Relaxed structures: SbBN2

Biaxial strain was applied to SbBN2 in the (100) plane. Positive strain is tensile. Indices refer to the conventional cell of the ordered crystal (C2/m). The atoms and the rest of the lattice relaxed, so that the only stress is the imposed one.

SbBN2 (C2/m), -2.4% biaxial strain in the (100) plane, relaxed in rVV10:
{"group": "C2/m", "cell": {"a": 16.342, "b": 2.786, "c": 4.879, "beta": 99.73}, "sites": [["B", "4i", 0.1635, 0, 0.8489], ["N", "4i", 0.1588, 0.5, 0.9824], ["N", "4i", 0.1655, 0, 0.5546], ["Sb", "4i", 0.0965, 0.5, 0.3222]]}

SbBN2 (C2/m), -1.2% biaxial strain in the (100) plane, relaxed in rVV10:
{"group": "C2/m", "cell": {"a": 16.191, "b": 2.82, "c": 4.939, "beta": 99.77}, "sites": [["B", "4i", 0.1631, 0, 0.8513], ["N", "4i", 0.159, 0.5, 0.9842], ["N", "4i", 0.1642, 0, 0.5595], ["Sb", "4i", 0.0968, 0.5, 0.3246]]}

SbBN2 (C2/m), +1.2% biaxial strain in the (100) plane, relaxed in rVV10:
{"group": "C2/m", "cell": {"a": 15.912, "b": 2.889, "c": 5.059, "beta": 99.9}, "sites": [["B", "4i", 0.1625, 0, 0.8547], ["N", "4i", 0.159, 0.5, 0.9862], ["N", "4i", 0.1621, 0, 0.5678], ["Sb", "4i", 0.0977, 0.5, 0.3295]]}

SbBN2 (C2/m), +2.4% biaxial strain in the (100) plane, relaxed in rVV10:
{"group": "C2/m", "cell": {"a": 15.766, "b": 2.923, "c": 5.118, "beta": 99.92}, "sites": [["B", "4i", 0.1622, 0, 0.856], ["N", "4i", 0.159, 0.5, 0.9869], ["N", "4i", 0.1613, 0, 0.5717], ["Sb", "4i", 0.0983, 0.5, 0.3322]]}

SbBN2 (C2/m), +2.4% biaxial strain in the (100) plane, other dimensions held, relaxed in rVV10:
{"group": "C2/m", "cell": {"a": 16.058, "b": 2.923, "c": 5.119, "beta": 100.08}, "sites": [["B", "4i", 0.162, 0, 0.8556], ["N", "4i", 0.1588, 0.5, 0.9863], ["N", "4i", 0.1615, 0, 0.5714], ["Sb", "4i", 0.0994, 0.5, 0.3318]]}
